Computed properties of TaNb5C3N3 (Cm)

The starting structure is that of NbN (Fm-3m), with 1/2 of the N replaced by C and 1/6 of the Nb replaced by Ta in one ordered arrangement.

We optimised the atoms and lattice with plane-wave PBEsol, keeping the symmetry. For comparison we relaxed it with the machine-learned potential SevenNet-0.

Computing times, on virtual CPUs of a shared Intel Xeon (Granite Rapids) server
Method | k-points | One run
PBEsol | 10×6×10 | 5.4 min on 1 CPU
r2SCAN | 10×6×10 | 5 min on 1 CPU
SevenNet-0 | n/a | under 1 s on 1 CPU
One run is the wall time to compute the 12-atom cell from scratch, at fixed geometry with those k-points, plus any analysis of its bands, orbitals and charges, which differs between methods.

The density of states is a broadened average over interpolated bands, and can be 20% or more from the value at the Fermi level itself. The formation energy's elemental references include diamond-cubic C. The k-mesh alone can make changes of about 3% in the density of states, so its trend here is hardly resolved.

The crystal is monoclinic (Cm). Its primitive cell in fractional coordinates:
a, b, c = 3.12, 5.434, 8.246 Å; α, β, γ = 109.29°, 100.91°, 90°
C 0.334 0.9967 0.6681
C 0.4987 0.5042 0.9974
C 0.1678 0.4959 0.3356
N 0.9989 0.9919 0.9978
N 0.6659 0.004 0.3317
N 0.8348 0.5062 0.6697
Nb 0.0831 0.734 0.1663
Nb 0.7484 0.7541 0.4968
Nb 0.5839 0.2661 0.1678
Nb 0.2519 0.2471 0.5039
Nb 0.9168 0.2487 0.8336
Ta 0.4157 0.7511 0.8314

Formation energy (eV/atom): PBEsol gives −0.920, SevenNet-0 gives −0.788
Volume per atom (Å³): PBEsol gives 10.77, SevenNet-0 gives 11.21
Bulk modulus (GPa): SevenNet-0 gives 296
Density of states within 0.4 eV of E_F (states/eV per atom): PBEsol gives 0.39

It has no band gap in PBEsol, and the states at the Fermi level are mainly Nb d.

At 0 K, SevenNet-0 finds no imaginary vibration in a supercell of 24 atoms.